Relaxed structures: BaCaMn2O6

Biaxial strain was applied to BaCaMn2O6 in the (001) plane. Positive strain is tensile. The atoms and the rest of the lattice relaxed, so that the only stress is the imposed one.

BaCaMn2O6 (P4/mmm), +0.5% biaxial strain in the (001) plane, spin-polarized, not the ground state, relaxed in PBE (Quantum ESPRESSO):
{"group": "P4/mmm", "cell": {"a": 5.508, "c": 3.823}, "sites": [["Ba", "1c", 0.5, 0.5, 0], ["Ca", "1a", 0, 0, 0], ["Mn", "2e", 0, 0.5, 0.5], ["O", "2f", 0, 0.5, 0], ["O", "4k", 0.2387, 0.2387, 0.5]]}

BaCaMn2O6 (P4/mmm), +1% biaxial strain in the (001) plane, spin-polarized, not the ground state, relaxed in PBE (Quantum ESPRESSO):
{"group": "P4/mmm", "cell": {"a": 5.535, "c": 3.809}, "sites": [["Ba", "1c", 0.5, 0.5, 0], ["Ca", "1a", 0, 0, 0], ["Mn", "2e", 0, 0.5, 0.5], ["O", "2f", 0, 0.5, 0], ["O", "4k", 0.2386, 0.2386, 0.5]]}

BaCaMn2O6 (P4/mmm), +1.5% biaxial strain in the (001) plane, spin-polarized, not the ground state, relaxed in PBE (Quantum ESPRESSO):
{"group": "P4/mmm", "cell": {"a": 5.562, "c": 3.795}, "sites": [["Ba", "1c", 0.5, 0.5, 0], ["Ca", "1a", 0, 0, 0], ["Mn", "2e", 0, 0.5, 0.5], ["O", "2f", 0, 0.5, 0], ["O", "4k", 0.2385, 0.2385, 0.5]]}

BaCaMn2O6 (P4/mmm), +1.5% biaxial strain in the (001) plane, other dimensions held, spin-polarized, not the ground state, relaxed in PBE (Quantum ESPRESSO):
{"group": "P4/mmm", "cell": {"a": 5.562, "c": 3.837}, "sites": [["Ba", "1c", 0.5, 0.5, 0], ["Ca", "1a", 0, 0, 0], ["Mn", "2e", 0, 0.5, 0.5], ["O", "2f", 0, 0.5, 0], ["O", "4k", 0.2388, 0.2388, 0.5]]}
